Relaxed structures: NbPtTe4

In NbPtTe4, every Te atom was replaced by S or Se. Each began in the structure of NbPtTe4, and the atoms and the lattice relaxed within its symmetry.

NbPtTe4 (P2/m), unstable to distortion according to a learned potential, relaxed in r2SCAN+rVV10 (VASP):
{"group": "P2/m", "cell": {"a": 6.091, "b": 3.885, "c": 6.952, "beta": 90.46}, "sites": [["Nb", "1f", 0, 0.5, 0.5], ["Pt", "1a", 0, 0, 0], ["Te", "2m", 0.2648, 0, 0.3239], ["Te", "2n", 0.2448, 0.5, 0.8386]]}

NbPtSe4 (P2/m), unstable to distortion according to a learned potential, relaxed in r2SCAN+rVV10 (VASP):
{"group": "P2/m", "cell": {"a": 5.943, "b": 3.647, "c": 6.287, "beta": 90.48}, "sites": [["Nb", "1f", 0, 0.5, 0.5], ["Pt", "1a", 0, 0, 0], ["Se", "2m", 0.2567, 0, 0.676], ["Se", "2n", 0.243, 0.5, 0.1624]]}
